Relaxed structures: NaScSe2O6

Shear strain was applied to NaScSe2O6 between [010] and [100]. The strain is the decrease of the right angle between them, in hundredths of a radian. Only the atoms relaxed in the strained cells.

NaScSe2O6 (Pnma), +2.25% shear strain between [010] and [100], relaxed in r2SCAN (VASP):
{"group": "P2_1/c", "cell": {"a": 5.507, "b": 8.157, "c": 12.766, "beta": 91.29}, "sites": [["Na", "4e", 0.2637, 0.0105, 0.1064], ["O", "4e", 0.003, 0.6971, 0.487], ["O", "4e", 0.0654, 0.6518, 0.1987], ["O", "4e", 0.2424, 0.0581, 0.8341], ["O", "4e", 0.2454, 0.5227, 0.9726], ["O", "4e", 0.4573, 0.1086, 0.279], ["O", "4e", 0.4778, 0.6985, 0.5055], ["Sc", "4e", 0.2331, 0.2035, 0.3995], ["Se", "4e", 0.2502, 0.7189, 0.9282], ["Se", "4e", 0.2768, 0.5, 0.2067]]}

NaScSe2O6 (Pnma), +4.5% shear strain between [010] and [100], relaxed in r2SCAN (VASP):
{"group": "P2_1/c", "cell": {"a": 5.508, "b": 8.157, "c": 12.768, "beta": 92.58}, "sites": [["Na", "4e", 0.2642, 0.0085, 0.1063], ["O", "4e", 0.0027, 0.1982, 0.0139], ["O", "4e", 0.0736, 0.656, 0.197], ["O", "4e", 0.2429, 0.5224, 0.9719], ["O", "4e", 0.246, 0.0579, 0.833], ["O", "4e", 0.4507, 0.1063, 0.2783], ["O", "4e", 0.4733, 0.6984, 0.5063], ["Sc", "4e", 0.2333, 0.204, 0.3993], ["Se", "4e", 0.244, 0.7187, 0.928], ["Se", "4e", 0.2798, 0.5008, 0.206]]}

NaScSe2O6 (Pnma), +6.75% shear strain between [010] and [100], relaxed in r2SCAN (VASP):
{"group": "P2_1/c", "cell": {"a": 5.509, "b": 8.157, "c": 12.772, "beta": 93.87}, "sites": [["Na", "4e", 0.2768, 0.0076, 0.104], ["O", "4e", 0.0048, 0.1975, 0.0134], ["O", "4e", 0.0794, 0.6569, 0.1962], ["O", "4e", 0.2403, 0.5222, 0.9725], ["O", "4e", 0.2549, 0.0587, 0.8321], ["O", "4e", 0.4454, 0.1032, 0.2795], ["O", "4e", 0.4724, 0.6987, 0.5041], ["Sc", "4e", 0.2326, 0.2041, 0.3993], ["Se", "4e", 0.2365, 0.7181, 0.9274], ["Se", "4e", 0.2826, 0.0002, 0.7049]]}

NaScSe2O6 (Pnma), +6.75% shear strain between [010] and [100], relaxed in PBEsol (Quantum ESPRESSO):
{"group": "P2_1/c", "cell": {"a": 5.509, "b": 8.16, "c": 12.688, "beta": 93.87}, "sites": [["Na", "4e", 0.274, 0.008, 0.1058], ["O", "4e", 0.0061, 0.1988, 0.0128], ["O", "4e", 0.0717, 0.6568, 0.1981], ["O", "4e", 0.2404, 0.5204, 0.9734], ["O", "4e", 0.2546, 0.0602, 0.8323], ["O", "4e", 0.45, 0.1046, 0.281], ["O", "4e", 0.4733, 0.6991, 0.5035], ["Sc", "4e", 0.2354, 0.2037, 0.3994], ["Se", "4e", 0.2356, 0.7167, 0.9271], ["Se", "4e", 0.2776, 0.5003, 0.2039]]}
